Relaxed structures: TiNbGe2Si2

In TiNbGe2Si2, every Nb atom was replaced by V, Mo or W. Each began in the structure of TiNbGe2Si2, and the atoms and the lattice relaxed within its symmetry.

TiNbGe2Si2 (C2), relaxed in MS-B86bl (VASP):
{"group": "C2", "cell": {"a": 4.896, "b": 8.469, "c": 4.999, "beta": 119.09}, "sites": [["Ge", "2a", 0, 0.1592, 0], ["Ge", "2b", 0, 0.5855, 0.5], ["Nb", "2b", 0, 0.2525, 0.5], ["Si", "2a", 0, 0.8448, 0], ["Si", "2b", 0, 0.9106, 0.5], ["Ti", "2a", 0, 0.4974, 0]]}

TiNbGe2Si2 (C2), relaxed in r2SCAN+rVV10+SOC (our DFT code):
{"group": "C2", "cell": {"a": 4.889, "b": 8.486, "c": 4.988, "beta": 119.27}, "sites": [["Ge", "2a", 0, 0.1589, 0], ["Ge", "2b", 0, 0.5856, 0.5], ["Nb", "2b", 0, 0.2523, 0.5], ["Si", "2a", 0, 0.8467, 0], ["Si", "2b", 0, 0.9094, 0.5], ["Ti", "2a", 0, 0.497, 0]]}

TiNbGe2Si2 (C2), relaxed in HSE06 (our DFT code):
{"group": "C2", "cell": {"a": 4.88, "b": 8.492, "c": 4.975, "beta": 119.29}, "sites": [["Ge", "2a", 0, 0.1592, 0], ["Ge", "2b", 0, 0.5851, 0.5], ["Nb", "2b", 0, 0.2523, 0.5], ["Si", "2a", 0, 0.8462, 0], ["Si", "2b", 0, 0.9101, 0.5], ["Ti", "2a", 0, 0.4971, 0]]}

TiNbGe2Si2 (C2), relaxed in HSEsol (our DFT code):
{"group": "C2", "cell": {"a": 4.848, "b": 8.418, "c": 4.948, "beta": 119.29}, "sites": [["Ge", "2a", 0, 0.1597, 0], ["Ge", "2b", 0, 0.5847, 0.5], ["Nb", "2b", 0, 0.2519, 0.5], ["Si", "2a", 0, 0.8457, 0], ["Si", "2b", 0, 0.9105, 0.5], ["Ti", "2a", 0, 0.4975, 0]]}

TiVGe2Si2 (C2), relaxed in r2SCAN+rVV10+SOC (our DFT code):
{"group": "C2", "cell": {"a": 4.772, "b": 8.287, "c": 4.883, "beta": 119.1}, "sites": [["Ge", "2a", 0, 0.1652, 0], ["Ge", "2b", 0, 0.5829, 0.5], ["Si", "2a", 0, 0.8411, 0], ["Si", "2b", 0, 0.91, 0.5], ["Ti", "2a", 0, 0.4979, 0], ["V", "2b", 0, 0.2528, 0.5]]}

TiVGe2Si2 (C2), relaxed in HSE06 (our DFT code):
{"group": "C2", "cell": {"a": 4.76, "b": 8.295, "c": 4.868, "beta": 119.14}, "sites": [["Ge", "2a", 0, 0.1651, 0], ["Ge", "2b", 0, 0.5828, 0.5], ["Si", "2a", 0, 0.8413, 0], ["Si", "2b", 0, 0.9102, 0.5], ["Ti", "2a", 0, 0.4979, 0], ["V", "2b", 0, 0.2526, 0.5]]}

TiVGe2Si2 (C2), relaxed in HSEsol (our DFT code):
{"group": "C2", "cell": {"a": 4.727, "b": 8.218, "c": 4.839, "beta": 119.14}, "sites": [["Ge", "2a", 0, 0.1655, 0], ["Ge", "2b", 0, 0.5823, 0.5], ["Si", "2a", 0, 0.8408, 0], ["Si", "2b", 0, 0.9108, 0.5], ["Ti", "2a", 0, 0.4983, 0], ["V", "2b", 0, 0.2522, 0.5]]}

TiMoGe2Si2 (C2), relaxed in r2SCAN+rVV10+SOC (our DFT code):
{"group": "C2", "cell": {"a": 4.756, "b": 8.489, "c": 4.913, "beta": 118.78}, "sites": [["Ge", "2a", 0, 0.1565, 0], ["Ge", "2b", 0, 0.587, 0.5], ["Mo", "2b", 0, 0.2551, 0.5], ["Si", "2a", 0, 0.8498, 0], ["Si", "2b", 0, 0.9051, 0.5], ["Ti", "2a", 0, 0.4965, 0]]}

TiMoGe2Si2 (C2), relaxed in HSE06 (our DFT code):
{"group": "C2", "cell": {"a": 4.74, "b": 8.546, "c": 4.893, "beta": 118.87}, "sites": [["Ge", "2a", 0, 0.1561, 0], ["Ge", "2b", 0, 0.5877, 0.5], ["Mo", "2b", 0, 0.2556, 0.5], ["Si", "2a", 0, 0.8511, 0], ["Si", "2b", 0, 0.9034, 0.5], ["Ti", "2a", 0, 0.496, 0]]}

TiMoGe2Si2 (C2), relaxed in HSEsol (our DFT code):
{"group": "C2", "cell": {"a": 4.711, "b": 8.441, "c": 4.873, "beta": 118.82}, "sites": [["Ge", "2a", 0, 0.1565, 0], ["Ge", "2b", 0, 0.5872, 0.5], ["Mo", "2b", 0, 0.2551, 0.5], ["Si", "2a", 0, 0.85, 0], ["Si", "2b", 0, 0.9051, 0.5], ["Ti", "2a", 0, 0.4963, 0]]}

TiWGe2Si2 (C2), relaxed in MS-B86bl (VASP):
{"group": "C2", "cell": {"a": 4.767, "b": 8.447, "c": 4.933, "beta": 118.57}, "sites": [["Ge", "2a", 0, 0.1567, 0], ["Ge", "2b", 0, 0.5868, 0.5], ["Si", "2a", 0, 0.8484, 0], ["Si", "2b", 0, 0.9069, 0.5], ["Ti", "2a", 0, 0.4966, 0], ["W", "2b", 0, 0.2546, 0.5]]}

TiWGe2Si2 (C2), relaxed in r2SCAN+rVV10+SOC (our DFT code):
{"group": "C2", "cell": {"a": 4.748, "b": 8.533, "c": 4.901, "beta": 118.78}, "sites": [["Ge", "2a", 0, 0.1542, 0], ["Ge", "2b", 0, 0.5886, 0.5], ["Si", "2a", 0, 0.8517, 0], ["Si", "2b", 0, 0.9037, 0.5], ["Ti", "2a", 0, 0.4964, 0], ["W", "2b", 0, 0.2554, 0.5]]}

TiWGe2Si2 (C2), relaxed in HSE06 (our DFT code):
{"group": "C2", "cell": {"a": 4.737, "b": 8.629, "c": 4.88, "beta": 118.87}, "sites": [["Ge", "2a", 0, 0.1536, 0], ["Ge", "2b", 0, 0.5896, 0.5], ["Si", "2a", 0, 0.8535, 0], ["Si", "2b", 0, 0.9013, 0.5], ["Ti", "2a", 0, 0.4959, 0], ["W", "2b", 0, 0.256, 0.5]]}

TiWGe2Si2 (C2), relaxed in HSEsol (our DFT code):
{"group": "C2", "cell": {"a": 4.71, "b": 8.515, "c": 4.861, "beta": 118.84}, "sites": [["Ge", "2a", 0, 0.1541, 0], ["Ge", "2b", 0, 0.5889, 0.5], ["Si", "2a", 0, 0.8522, 0], ["Si", "2b", 0, 0.9033, 0.5], ["Ti", "2a", 0, 0.4961, 0], ["W", "2b", 0, 0.2555, 0.5]]}

TiVGe2Si2 (C2), held on the lattice of TiNbGe2Si2, relaxed in r2SCAN (our DFT code):
{"group": "C2", "cell": {"a": 4.899, "b": 8.515, "c": 4.996, "beta": 119.28}, "sites": [["Ge", "2a", 0, 0.1646, 0], ["Ge", "2b", 0, 0.5832, 0.5], ["Si", "2a", 0, 0.8426, 0], ["Si", "2b", 0, 0.9087, 0.5], ["Ti", "2a", 0, 0.4972, 0], ["V", "2b", 0, 0.2538, 0.5]]}

TiVGe2Si2 (C2), held on the lattice of TiNbGe2Si2, relaxed in PBEsol (our DFT code):
{"group": "C2", "cell": {"a": 4.875, "b": 8.426, "c": 4.984, "beta": 119.25}, "sites": [["Ge", "2a", 0, 0.1663, 0], ["Ge", "2b", 0, 0.5816, 0.5], ["Si", "2a", 0, 0.8404, 0], ["Si", "2b", 0, 0.9109, 0.5], ["Ti", "2a", 0, 0.4982, 0], ["V", "2b", 0, 0.2526, 0.5]]}

TiVGe2Si2 (C2), held on the lattice of TiNbGe2Si2, relaxed in r2SCAN+rVV10+SOC (our DFT code):
{"group": "C2", "cell": {"a": 4.889, "b": 8.485, "c": 4.988, "beta": 119.27}, "sites": [["Ge", "2a", 0, 0.1648, 0], ["Ge", "2b", 0, 0.583, 0.5], ["Si", "2a", 0, 0.8422, 0], ["Si", "2b", 0, 0.9091, 0.5], ["Ti", "2a", 0, 0.4974, 0], ["V", "2b", 0, 0.2535, 0.5]]}

TiVGe2Si2 (C2), held on the lattice of TiNbGe2Si2, relaxed in HSE06 (our DFT code):
{"group": "C2", "cell": {"a": 4.88, "b": 8.492, "c": 4.975, "beta": 119.3}, "sites": [["Ge", "2a", 0, 0.1645, 0], ["Ge", "2b", 0, 0.5831, 0.5], ["Si", "2a", 0, 0.8424, 0], ["Si", "2b", 0, 0.9094, 0.5], ["Ti", "2a", 0, 0.4974, 0], ["V", "2b", 0, 0.2532, 0.5]]}

TiVGe2Si2 (C2), held on the lattice of TiNbGe2Si2, relaxed in HSEsol (our DFT code):
{"group": "C2", "cell": {"a": 4.848, "b": 8.419, "c": 4.948, "beta": 119.28}, "sites": [["Ge", "2a", 0, 0.165, 0], ["Ge", "2b", 0, 0.5825, 0.5], ["Si", "2a", 0, 0.8418, 0], ["Si", "2b", 0, 0.9101, 0.5], ["Ti", "2a", 0, 0.4979, 0], ["V", "2b", 0, 0.2527, 0.5]]}
